Crystal record: Hf3S3Se2Te (P3m1)

This crystal was derived from Zr3S3Se2Te (P3m1; itself made from ZrSe2 by substitution) by replacing Zr by Hf.

We optimised the atoms and lattice with plane-wave r2SCAN+rVV10 in our DFT code, keeping the symmetry. For comparison we relaxed it with rVV10 (our DFT code) and vdW-DF3-opt2 (Quantum ESPRESSO).

Computing times, on virtual CPUs of a shared AMD EPYC server
Method | k-points | One run
r2SCAN+rVV10 (our DFT code) | 10×10×2 | 75 s on 1 CPU
rVV10 (our DFT code) | 10×10×2 | 64 s on 1 CPU
vdW-DF3-opt2 (Quantum ESPRESSO) | 10×10×2 | not given
r2SCAN (VASP) | 10×10×2 | not given
HSE06 (our DFT code) | 10×10×2 | 90 s on 8 CPUs
One run is the wall time to compute the 9-atom cell from scratch, at fixed geometry with those k-points, plus any analysis of its bands, orbitals and charges, which differs between methods.

The formation energy's elemental references include the S8 molecule. vdW-DF3-opt2 is a nonlocal van der Waals functional of the third generation, whose exchange and kernel were fitted together to molecular dimers. The density of states is a broadened average over interpolated bands, and can be 20% or more from the value at the Fermi level itself.

data_Hf3S3Se2Te
_symmetry_space_group_name_H-M 'P3m1'
_symmetry_Int_Tables_number 156
_cell_length_a 3.718
_cell_length_b 3.718
_cell_length_c 18.49
_cell_angle_alpha 90
_cell_angle_beta 90
_cell_angle_gamma 120
loop_
_atom_site_label
_atom_site_fract_x
_atom_site_fract_y
_atom_site_fract_z
S1 0 0 0.2428
S2 0.6667 0.3333 0.0798
S3 0 0 0.9285
Se1 0.6667 0.3333 0.4035
Se2 0.6667 0.3333 0.764
Hf1 0.3333 0.6667 0.0042
Hf2 0.3333 0.6667 0.317
Hf3 0.3333 0.6667 0.6813
Te1 0 0 0.5789

Property | Method and value
Formation energy (eV/atom) | r2SCAN+rVV10 gives −1.601, rVV10 gives −1.386, vdW-DF3-opt2 gives −1.445
Volume per atom (Å³) | r2SCAN+rVV10 gives 24.60, rVV10 gives 25.01, vdW-DF3-opt2 gives 24.01
Bulk modulus (GPa) | rVV10 gives 36
Density of states at E_F (states/eV per atom) | r2SCAN+rVV10 gives 0.18, rVV10 gives 0.21, vdW-DF3-opt2 gives 0.20

It has no band gap in r2SCAN+rVV10, and the states at the Fermi level are mainly Hf d. It has none in HSE06 either.

At 0 K, r2SCAN+rVV10 finds no imaginary vibration at the zone centre.